Relaxed structures: MgPb3SnS5

In MgPb3SnS5, one Pb atom in 9 (site 2 of 3) was replaced by Ag, In or Bi. All runs used one cell of 30 atoms, in which the atoms and the lattice relaxed.

MgPb3SnS5 (Cm), relaxed in r2SCAN:
{"group": "Cm", "cell": {"a": 13.745, "b": 4.081, "c": 10.216, "beta": 120.26}, "sites": [["Mg", "2a", 0.2011, 0, 0.7973], ["Pb", "2a", 0.1088, 0.5, 0.4106], ["Pb", "2a", 0.2993, 0.5, 0.1868], ["Pb", "2a", 0.496, 0.5, 0.9883], ["S", "2a", 0.0079, 0, 0.5339], ["S", "2a", 0.1115, 0.5, 0.8914], ["S", "2a", 0.2025, 0, 0.3071], ["S", "2a", 0.2799, 0.5, 0.7107], ["S", "2a", 0.383, 0, 0.068], ["Sn", "2a", 0.4099, 0, 0.6059]]}

MgPb3SnS5 (Cm), relaxed in PBEsol:
{"group": "Cm", "cell": {"a": 13.494, "b": 4.052, "c": 10.038, "beta": 119.88}, "sites": [["Mg", "2a", 0.2007, 0, 0.7981], ["Pb", "2a", 0, 0, 0.9915], ["Pb", "2a", 0.1015, 0.5, 0.4076], ["Pb", "2a", 0.3007, 0.5, 0.1926], ["S", "2a", 0.007, 0, 0.5298], ["S", "2a", 0.1131, 0.5, 0.8888], ["S", "2a", 0.2026, 0, 0.3062], ["S", "2a", 0.2843, 0.5, 0.7077], ["S", "2a", 0.3866, 0, 0.0708], ["Sn", "2a", 0.4035, 0, 0.607]]}

MgPb3SnS5 (Cm), relaxed in r2SCAN+rVV10:
{"group": "Cm", "cell": {"a": 13.633, "b": 4.061, "c": 10.143, "beta": 120.17}, "sites": [["Mg", "2a", 0.2009, 0, 0.7977], ["Pb", "2a", 0.1051, 0.5, 0.4089], ["Pb", "2a", 0.3004, 0.5, 0.1898], ["Pb", "2a", 0.4979, 0.5, 0.9895], ["S", "2a", 0.0074, 0, 0.5327], ["S", "2a", 0.1129, 0.5, 0.8906], ["S", "2a", 0.2025, 0, 0.3066], ["S", "2a", 0.2812, 0.5, 0.709], ["S", "2a", 0.3847, 0, 0.0687], ["Sn", "2a", 0.407, 0, 0.6066]]}

Ag substituting for Pb (site 2 of 3) in MgPb3SnS5 (Cm), 1 in 9, relaxed in r2SCAN:
30
Lattice="6.7883 -6.0305 -0.0722 6.7883 6.0305 -0.0722 -5.0298 0 8.8434" pbc="T T T"
Pb 6.772 -6.007 -0.012
Pb 6.83 -2.01 -0.004
Pb 6.772 1.987 -0.012
S 4.68 -4.025 0.929
S 4.68 0.005 0.929
S 4.786 4.02 0.966
Mg 9.862 -0.016 1.631
Mg 3.073 2.027 1.704
Mg 3.045 -2.01 1.752
S 8.307 -2.01 2.459
S 1.451 -0.016 2.544
S 8.239 2.026 2.472
Sn 6.068 4.02 3.32
Sn 6.052 -4 3.444
Sn 6.052 -0.02 3.444
S 11.153 -0.014 3.959
S 4.365 2.024 4.032
S 4.3 -2.01 4.071
Pb 2.376 -4.018 5.199
Pb 2.376 -0.002 5.199
Pb 2.348 4.02 5.195
S 0.563 -2.01 6.047
S 7.236 -0.089 6.01
S 0.448 2.099 6.082
Pb 5.416 1.963 7.086
Ag 5.544 -2.01 7.206
Pb -1.372 0.047 7.158
S 3.733 -3.942 8.096
S 3.733 -0.079 8.096
S 3.653 4.02 8.145

Ag substituting for Pb (site 2 of 3) in MgPb3SnS5 (Cm), 1 in 9, relaxed in PBEsol:
30
Lattice="6.6865 -5.9789 -0.0522 6.6865 5.9789 -0.0522 -4.9297 0 8.7115" pbc="T T T"
Pb 6.652 -5.949 -0.016
Pb 6.674 -1.993 -0.009
Pb 6.652 1.963 -0.016
S 4.615 -3.988 0.943
S 4.615 0.002 0.943
S 4.678 3.986 0.955
Mg 9.714 -0.02 1.634
Mg 3.008 -1.993 1.74
Mg 3.028 2.013 1.687
S 8.117 -1.993 2.471
S 1.401 0.019 2.521
S 8.087 1.974 2.469
Sn 6.047 3.986 3.303
Sn 6.028 -3.96 3.402
Sn 6.028 -0.026 3.402
S 4.227 -1.993 4.043
S 10.976 -0.004 3.979
S 4.289 1.997 4.031
Pb 2.414 -3.99 5.162
Pb 2.414 0.004 5.162
Pb 2.389 3.986 5.154
S 0.552 -1.993 5.98
S 7.123 -0.115 5.967
S 0.437 2.108 6.019
Pb -1.316 0.042 7.01
Pb 5.371 1.951 6.958
Ag 5.515 -1.993 7.143
S 3.692 -3.89 7.961
S 3.692 -0.096 7.961
S 3.613 3.986 8.03

Ag substituting for Pb (site 2 of 3) in MgPb3SnS5 (Cm), 1 in 9, relaxed in r2SCAN+rVV10:
30
Lattice="6.7418 -6.0002 -0.0727 6.7418 6.0002 -0.0727 -4.9965 0 8.792" pbc="T T T"
Pb 6.71 -5.975 -0.023
Pb 6.755 -2 -0.011
Pb 6.71 1.975 -0.023
S 4.637 -4.001 0.93
S 4.637 0.001 0.93
S 4.74 4 0.954
Mg 9.794 -0.02 1.619
Mg 3.026 -2 1.749
Mg 3.052 2.02 1.692
S 8.229 -2 2.453
S 1.428 -0.016 2.538
S 8.17 2.016 2.465
Sn 6.055 4 3.295
Sn 6.039 -3.98 3.418
Sn 6.039 -0.02 3.418
S 11.076 -0.015 3.942
S 4.334 2.015 4.015
S 4.28 -2 4.071
Pb 2.388 -4 5.186
Pb 2.388 0 5.186
Pb 2.364 4 5.177
S 0.551 -2 6.012
S 7.185 -0.091 5.979
S 0.443 2.091 6.052
Pb 5.377 1.957 7.022
Ag 5.486 -2 7.122
Pb -1.365 0.043 7.095
S 3.698 -3.916 8.041
S 3.698 -0.084 8.041
S 3.616 4 8.096

In substituting for Pb (site 2 of 3) in MgPb3SnS5 (Cm), 1 in 9, relaxed in r2SCAN:
30
Lattice="6.8688 -6.0701 -0.0464 6.8688 6.0701 -0.0464 -5.0553 0 8.8215" pbc="T T T"
Pb 6.875 2.006 0.046
Pb 6.894 -2.023 0.056
Pb 0.006 0.017 0.092
S 4.749 -4.04 0.932
S 4.749 -0.006 0.932
S 4.85 4.047 0.898
Mg 9.977 0.007 1.69
Mg 3.108 2.016 1.736
Mg 3.066 -2.023 1.768
S 8.496 -2.023 2.463
S 1.541 0.011 2.525
S 8.409 2.012 2.479
Sn 6.148 4.047 3.394
Sn 6.091 -4.03 3.456
Sn 6.091 -0.016 3.456
S 11.29 0.01 4.018
S 4.421 2.013 4.064
S 4.335 -2.023 4.172
Pb 2.391 -4.061 5.188
Pb 2.391 0.014 5.188
Pb 2.385 4.047 5.161
S 0.611 -2.023 6.102
S 7.348 -0.089 6.068
S 0.479 2.113 6.114
Pb -1.352 0.005 7.147
Pb 5.517 2.018 7.1
In 5.585 -2.023 7.153
S 3.82 -3.965 8.071
S 3.82 -0.082 8.071
S 3.726 4.047 8.159

In substituting for Pb (site 2 of 3) in MgPb3SnS5 (Cm), 1 in 9, relaxed in PBEsol:
30
Lattice="6.7437 -6.0315 -0.0289 6.7437 6.0315 -0.0289 -4.9417 0 8.6938" pbc="T T T"
Pb 6.717 -6.014 0.036
Pb 6.709 -2.011 0.038
Pb 6.717 1.993 0.036
S 4.699 4.021 0.911
S 4.656 -4.014 0.953
S 4.656 -0.007 0.953
Mg 9.795 -0.008 1.691
Mg 3.052 2.018 1.72
Mg 3.03 -2.011 1.759
S 8.236 -2.011 2.485
S 1.47 0.015 2.52
S 8.213 1.995 2.491
Sn 6.085 -4.008 3.405
Sn 6.085 -0.013 3.405
Sn 6.113 4.021 3.355
S 11.081 0 4.027
S 4.338 2.01 4.056
S 4.293 -2.011 4.158
Pb 2.443 4.021 5.129
Pb 2.431 -4.041 5.154
Pb 2.431 0.02 5.154
S 0.59 -2.011 6.01
S 7.249 -0.08 6.017
S 0.505 2.09 6.045
In 5.486 -2.011 7.02
Pb -1.3 0.006 7.003
Pb 5.444 2.005 6.974
S 3.728 -3.949 7.961
S 3.728 -0.072 7.961
S 3.665 4.021 8.042

In substituting for Pb (site 2 of 3) in MgPb3SnS5 (Cm), 1 in 9, relaxed in r2SCAN+rVV10:
30
Lattice="6.8186 -6.0418 -0.0426 6.8186 6.0418 -0.0426 -5.0139 0 8.7627" pbc="T T T"
Pb 6.807 1.993 0.039
Pb 6.816 -2.014 0.051
Pb -0.012 0.021 0.081
S 4.7 -4.016 0.937
S 4.7 -0.012 0.937
S 4.788 4.028 0.891
Mg 9.907 -0.001 1.681
Mg 3.088 2.015 1.723
Mg 3.049 -2.014 1.762
S 8.405 -2.014 2.465
S 1.515 0.015 2.522
S 8.334 1.998 2.479
Sn 6.09 -4.013 3.43
Sn 6.09 -0.015 3.43
Sn 6.14 4.028 3.368
S 11.213 0.007 4.006
S 4.394 2.007 4.049
S 4.317 -2.014 4.175
Pb 2.411 4.028 5.143
Pb 2.407 -4.048 5.173
Pb 2.407 0.02 5.173
S 7.298 -0.091 6.039
S 0.604 -2.014 6.059
S 0.479 2.105 6.082
Pb 5.479 2.011 7.034
In 5.535 -2.014 7.081
Pb -1.34 0.003 7.077
S 3.781 -3.946 8.014
S 3.781 -0.082 8.014
S 3.688 4.028 8.106

In substituting for Pb (site 2 of 3) in MgPb3SnS5 (Cm), 1 in 9, relaxed in HSE06:
30
Lattice="6.8547 -6.0707 -0.0399 6.8547 6.0707 -0.0399 -5.0366 0 8.8172" pbc="T T T"
Pb 6.873 2.008 0.046
Pb 6.896 -2.024 0.057
Pb 0.018 0.016 0.086
S 4.743 -4.048 0.939
S 4.743 0.001 0.939
S 4.855 4.047 0.911
Mg 9.955 0.01 1.703
Mg 3.101 2.013 1.743
Mg 3.057 -2.024 1.771
S 8.476 -2.024 2.469
S 1.524 0.011 2.527
S 8.378 2.013 2.487
Sn 6.132 4.047 3.402
Sn 6.073 -4.031 3.457
Sn 6.073 -0.016 3.457
S 11.262 0.015 4.03
S 4.407 2.009 4.07
S 4.312 -2.024 4.155
Pb 2.385 -4.056 5.174
Pb 2.385 0.009 5.174
Pb 2.379 4.047 5.151
S 0.619 -2.024 6.108
S 7.339 -0.095 6.078
S 0.485 2.118 6.118
Pb 5.524 2.015 7.118
In 5.598 -2.024 7.187
Pb -1.33 0.009 7.158
S 3.824 -3.963 8.078
S 3.824 -0.084 8.078
S 3.735 4.047 8.164

Bi substituting for Pb (site 2 of 3) in MgPb3SnS5 (Cm), 1 in 9, relaxed in r2SCAN:
30
Lattice="7.0577 -5.9521 -0.1241 7.0577 5.9521 -0.1241 -5.2944 0 8.9329" pbc="T T T"
Pb 7.08 1.974 -0.003
Pb 7.152 -1.984 0.067
Pb 0.022 0.01 0.121
S 4.886 3.968 0.729
S 4.822 -3.957 0.919
S 4.822 -0.011 0.919
Mg 10.243 0.027 1.59
Mg 3.128 -1.984 1.719
Mg 3.185 1.957 1.714
S 8.782 -1.984 2.335
S 8.666 1.969 2.398
S 1.609 0.015 2.522
Sn 6.167 -3.95 3.372
Sn 6.167 -0.018 3.372
Sn 6.34 3.968 3.453
S 11.607 0.004 3.925
S 4.55 1.98 4.049
S 4.424 -1.984 4.147
Pb 2.405 -4.007 5.156
Pb 2.405 0.039 5.156
Pb 2.382 3.968 5.171
S 0.488 -1.984 6.008
S 7.506 -0.076 6.067
S 0.448 2.06 6.191
Bi 5.631 -1.984 7.11
Pb 5.593 1.991 7.092
Pb -1.465 -0.007 7.216
S 3.765 -3.922 8.106
S 3.765 -0.046 8.106
S 3.684 3.968 8.147

Bi substituting for Pb (site 2 of 3) in MgPb3SnS5 (Cm), 1 in 9, relaxed in PBEsol:
30
Lattice="6.8495 -5.9539 -0.0971 6.8495 5.9539 -0.0971 -5.1064 0 8.7985" pbc="T T T"
Pb 6.806 -1.985 0.009
Pb 6.819 1.971 -0.013
Pb -0.031 0.014 0.084
S 4.724 3.969 0.804
S 4.692 -3.955 0.933
S 4.692 -0.014 0.933
Mg 9.926 0.007 1.619
Mg 3.051 -1.985 1.713
Mg 3.077 1.978 1.716
S 8.379 -1.985 2.382
S 8.334 1.97 2.423
S 1.485 0.014 2.52
Sn 6.142 -3.968 3.344
Sn 6.142 -0.001 3.344
Sn 6.224 3.969 3.379
S 11.257 -0.005 3.929
S 4.408 1.99 4.026
S 4.347 -1.985 4.144
Pb 2.439 -4.002 5.132
Pb 2.439 0.033 5.132
Pb 2.436 3.969 5.12
S 0.521 -1.985 5.985
S 7.317 -0.068 5.999
S 0.467 2.053 6.096
Bi 5.47 -1.985 6.994
Pb 5.453 1.999 6.97
Pb -1.396 -0.015 7.067
S 3.663 -3.925 8.015
S 3.663 -0.045 8.015
S 3.604 3.969 8.053

Bi substituting for Pb (site 2 of 3) in MgPb3SnS5 (Cm), 1 in 9, relaxed in r2SCAN+rVV10:
30
Lattice="6.9929 -5.9239 -0.1225 6.9929 5.9239 -0.1225 -5.2449 0 8.8746" pbc="T T T"
Pb 7.026 -1.975 0.041
Pb 6.989 1.96 -0.009
Pb -0.003 0.014 0.114
S 4.823 3.949 0.743
S 4.769 -3.934 0.912
S 4.769 -0.015 0.912
Mg 10.144 0.018 1.583
Mg 3.098 -1.975 1.711
Mg 3.151 1.957 1.705
S 8.662 -1.975 2.334
S 8.563 1.957 2.397
S 1.57 0.018 2.519
Sn 6.166 -3.934 3.351
Sn 6.166 -0.015 3.351
Sn 6.323 3.949 3.41
S 11.51 0.001 3.9
S 4.517 1.974 4.023
S 4.396 -1.975 4.135
Pb 2.423 -3.994 5.145
Pb 2.423 0.045 5.145
Pb 2.405 3.949 5.142
S 0.505 -1.975 5.992
S 7.437 -0.074 6.022
S 0.444 2.049 6.144
Bi 5.563 -1.975 7.045
Pb 5.535 1.988 7.022
Pb -1.458 -0.013 7.144
S 3.713 -3.906 8.052
S 3.713 -0.044 8.052
S 3.638 3.949 8.096
